Monoclinic Nb2S5 from first principles

Nb2S5 was built from Ta2O5 (C2) by replacing Ta by Nb, then replacing O by S, then relaxing it anew from a structure of space group P2/m.

Our DFT code relaxed the cell in PBE, with our DFT code's soft PAW datasets, plane waves to 420 eV, Gaussian smearing of 0.1 eV.

Computing times, on virtual CPUs of a shared Intel Xeon (Granite Rapids) server
Method | k-points | One run
PBE (our DFT code) | 8×8×5 | 1.8 min on 1 CPU
r2SCAN (VASP) | 8×8×5 | not given
HSE06 (our DFT code) | 5×4×3 | 5.8 min on 1 CPU
One run is the wall time to compute the 7-atom cell from scratch, at fixed geometry with those k-points, plus any analysis of its bands, orbitals and charges, which differs between methods.

A machine-learned potential finds that this structure, once disturbed, distorts and gains at least 77 meV per atom. The density of states is a broadened average over interpolated bands, and can be 20% or more from the value at the Fermi level itself. The formation energy's elemental references include the S8 molecule.

The crystal is monoclinic (P2/m). Its primitive cell in extended XYZ format, in Å:
7
Lattice="5.0143 0 0.0331 0 4.7309 0 -2.3187 0 7.4457" pbc="T T T"
S 1.546 2.365 6.141
S 1.149 2.365 1.338
S -1.101 0 6.285
S 3.797 0 1.194
S 1.348 0 3.739
Nb 1.208 0 6.087
Nb 1.488 0 1.392

At 0 K, PBE finds it unstable, with imaginary vibration at the zone centre (down to 141i cm⁻¹). In PBE another structure, of space group C2, lies 95 meV/atom lower.

Property | PBE
Formation energy (eV/atom) | −0.606
Volume per atom (Å³) | 25.28
Density of states at E_F (states/eV per atom) | 0.73
Highest phonon at Γ (cm⁻¹) | 383

It has no band gap in PBE, and the states at the Fermi level are mainly S p and Nb d. The tight-binding model GFN1-xTB has no result, as it relaxes the crystal to another structure. The machine-learned potential MACE-MPA-0 has no result, as it relaxes the crystal to another structure.